Computed properties of K2La2Si3CO12 (Pm)

K2La2Si3CO12 was built from KLaC2O6 (Pmn21; itself made from BaCO3 by substitution) by replacing 75% of the C by Si in an ordered pattern.

VASP relaxed the cell in PBEsol, with PBE PAW potentials (C, O, Si, K_sv, La), a 520 eV cutoff, Gaussian smearing of 0.02 eV. A copy was also relaxed with the machine-learned potential SevenNet-0.

Computing times, on virtual CPUs of a shared server
Method | k-points | One run
PBEsol (VASP) | 4×3×3 | 5.7 min on 2 CPUs
SevenNet-0 | n/a | under 1 s on 1 CPU
One run is the wall time to compute the 20-atom cell from scratch, at fixed geometry with those k-points, plus any analysis of its bands, orbitals and charges, which differs between methods.

An atom moved by 0.8 Å as the cell relaxed, so its bonds may not be those that it was built with. The cell's proportions changed by 43% as it relaxed. The formation energy's elemental references include diamond-cubic C.

The crystal is monoclinic (Pm). Its primitive cell in fractional coordinates:
a, b, c = 6.199, 7.014, 7.03 Å; α, β, γ = 88.5°, 90°, 90°
C 0.5 0.8734 0.8003
Si 0 0.7116 0.2055
Si 0.5 0.2795 0.697
Si 0 0.1367 0.3064
O 0.7177 0.3101 0.8117
O 0.2104 0.112 0.1803
O 0.3216 0.8922 0.6985
O 0.7819 0.6883 0.3232
O 0 0.1572 0.5254
O 0.5 0.242 0.4764
O 0 0.746 0.9842
O 0.5 0.8467 0.9785
O 0.7896 0.112 0.1803
O 0.2823 0.3101 0.8117
O 0.2181 0.6883 0.3232
O 0.6784 0.8922 0.6985
K 0 0.5699 0.6592
K 0.5 0.4366 0.1332
La 0.5 0.928 0.3545
La 0 0.0671 0.8524

Property | PBEsol | SevenNet-0
Band gap (eV) | 2.52 | n/a
Formation energy (eV/atom) | −2.512 | −2.488
Volume per atom (Å³) | 15.28 | 16.06
Harmonic-mean electron mass (m_e) | 0.696 | n/a

In PBEsol the gap is direct; the valence edge is mainly O p; the conduction edge is mainly O p and O s. The hybrid HSE06@PBE in the program GPAW has no result, as it didn't converge within the allowed steps.

At 0 K, SevenNet-0 finds it unstable, with imaginary vibration at the zone centre (down to 55i cm⁻¹).